Relaxed structures: NbWIrCu

In NbWIrCu, every Ir atom was replaced by Al, Ru or Rh. Each began in the structure of NbWIrCu, and the atoms and the lattice relaxed within its symmetry.

NbWIrCu (Pmm2), relaxed in BEEF-vdW (VASP):
{"group": "Pmm2", "cell": {"a": 2.787, "b": 4.488, "c": 4.864}, "sites": [["Cu", "1d", 0.5, 0.5, 0.3316], ["Ir", "1c", 0.5, 0, 0.6641], ["Nb", "1a", 0, 0, 0.1782], ["W", "1b", 0, 0.5, 0.826]]}

NbWIrCu (Pmm2), relaxed in r2SCAN+SOC (our DFT code):
{"group": "Pmm2", "cell": {"a": 2.767, "b": 4.444, "c": 4.822}, "sites": [["Cu", "1d", 0.5, 0.5, 0.3321], ["Ir", "1c", 0.5, 0, 0.6638], ["Nb", "1a", 0, 0, 0.1792], ["W", "1b", 0, 0.5, 0.8249]]}

NbWAlCu (Pmm2), unstable to distortion according to a learned potential, relaxed in PBEsol (our DFT code):
{"group": "Pmm2", "cell": {"a": 2.765, "b": 4.446, "c": 4.867}, "sites": [["Al", "1c", 0.5, 0, 0.6514], ["Cu", "1d", 0.5, 0.5, 0.3525], ["Nb", "1a", 0, 0, 0.1541], ["W", "1b", 0, 0.5, 0.842]]}

NbWAlCu (Pmm2), unstable to distortion according to a learned potential, relaxed in BEEF-vdW (VASP):
{"group": "Pmm2", "cell": {"a": 2.805, "b": 4.496, "c": 4.933}, "sites": [["Al", "1c", 0.5, 0, 0.6519], ["Cu", "1d", 0.5, 0.5, 0.3527], ["Nb", "1a", 0, 0, 0.1532], ["W", "1b", 0, 0.5, 0.8422]]}

NbWAlCu (Pmm2), unstable to distortion according to a learned potential, relaxed in r2SCAN+SOC (our DFT code):
{"group": "Pmm2", "cell": {"a": 2.794, "b": 4.451, "c": 4.893}, "sites": [["Al", "1c", 0.5, 0, 0.6519], ["Cu", "1d", 0.5, 0.5, 0.3535], ["Nb", "1a", 0, 0, 0.1539], ["W", "1b", 0, 0.5, 0.8407]]}

NbWRuCu (Pmm2), unstable to distortion according to a learned potential, relaxed in PBEsol (our DFT code):
{"group": "Pmm2", "cell": {"a": 2.81, "b": 4.395, "c": 4.689}, "sites": [["Cu", "1d", 0.5, 0.5, 0.3261], ["Nb", "1a", 0, 0, 0.1865], ["Ru", "1c", 0.5, 0, 0.6705], ["W", "1b", 0, 0.5, 0.8168]]}

NbWRuCu (Pmm2), unstable to distortion according to a learned potential, relaxed in BEEF-vdW (VASP):
{"group": "Pmm2", "cell": {"a": 2.851, "b": 4.455, "c": 4.758}, "sites": [["Cu", "1d", 0.5, 0.5, 0.3258], ["Nb", "1a", 0, 0, 0.186], ["Ru", "1c", 0.5, 0, 0.6708], ["W", "1b", 0, 0.5, 0.8174]]}

NbWRuCu (Pmm2), unstable to distortion according to a learned potential, relaxed in r2SCAN+SOC (our DFT code):
{"group": "Pmm2", "cell": {"a": 2.84, "b": 4.411, "c": 4.7}, "sites": [["Cu", "1d", 0.5, 0.5, 0.3255], ["Nb", "1a", 0, 0, 0.1886], ["Ru", "1c", 0.5, 0, 0.6708], ["W", "1b", 0, 0.5, 0.8152]]}

NbWRhCu (Pmm2), relaxed in PBEsol (our DFT code):
{"group": "Pmm2", "cell": {"a": 2.72, "b": 4.426, "c": 4.794}, "sites": [["Cu", "1d", 0.5, 0.5, 0.3349], ["Nb", "1a", 0, 0, 0.177], ["Rh", "1c", 0.5, 0, 0.6612], ["W", "1b", 0, 0.5, 0.827]]}

NbWRhCu (Pmm2), relaxed in BEEF-vdW (VASP):
{"group": "Pmm2", "cell": {"a": 2.76, "b": 4.491, "c": 4.872}, "sites": [["Cu", "1d", 0.5, 0.5, 0.3352], ["Nb", "1a", 0, 0, 0.1754], ["Rh", "1c", 0.5, 0, 0.6609], ["W", "1b", 0, 0.5, 0.8284]]}

NbWRhCu (Pmm2), relaxed in r2SCAN+SOC (our DFT code):
{"group": "Pmm2", "cell": {"a": 2.736, "b": 4.447, "c": 4.822}, "sites": [["Cu", "1d", 0.5, 0.5, 0.3352], ["Nb", "1a", 0, 0, 0.1773], ["Rh", "1c", 0.5, 0, 0.6607], ["W", "1b", 0, 0.5, 0.8269]]}

NbWAlCu (Pmm2), held on the lattice of NbWIrCu, relaxed in r2SCAN (our DFT code):
{"group": "Pmm2", "cell": {"a": 2.764, "b": 4.446, "c": 4.824}, "sites": [["Al", "1c", 0.5, 0, 0.6528], ["Cu", "1d", 0.5, 0.5, 0.3518], ["Nb", "1a", 0, 0, 0.1558], ["W", "1b", 0, 0.5, 0.8396]]}

NbWAlCu (Pmm2), held on the lattice of NbWIrCu, relaxed in PBEsol (our DFT code):
{"group": "Pmm2", "cell": {"a": 2.75, "b": 4.427, "c": 4.796}, "sites": [["Al", "1c", 0.5, 0, 0.6532], ["Cu", "1d", 0.5, 0.5, 0.3504], ["Nb", "1a", 0, 0, 0.1569], ["W", "1b", 0, 0.5, 0.8395]]}

NbWAlCu (Pmm2), held on the lattice of NbWIrCu, relaxed in BEEF-vdW (VASP):
{"group": "Pmm2", "cell": {"a": 2.787, "b": 4.488, "c": 4.864}, "sites": [["Al", "1c", 0.5, 0, 0.6534], ["Cu", "1d", 0.5, 0.5, 0.3507], ["Nb", "1a", 0, 0, 0.1556], ["W", "1b", 0, 0.5, 0.8403]]}

NbWAlCu (Pmm2), held on the lattice of NbWIrCu, relaxed in r2SCAN+SOC (our DFT code):
{"group": "Pmm2", "cell": {"a": 2.767, "b": 4.444, "c": 4.822}, "sites": [["Al", "1c", 0.5, 0, 0.6533], ["Cu", "1d", 0.5, 0.5, 0.3516], ["Nb", "1a", 0, 0, 0.156], ["W", "1b", 0, 0.5, 0.8391]]}
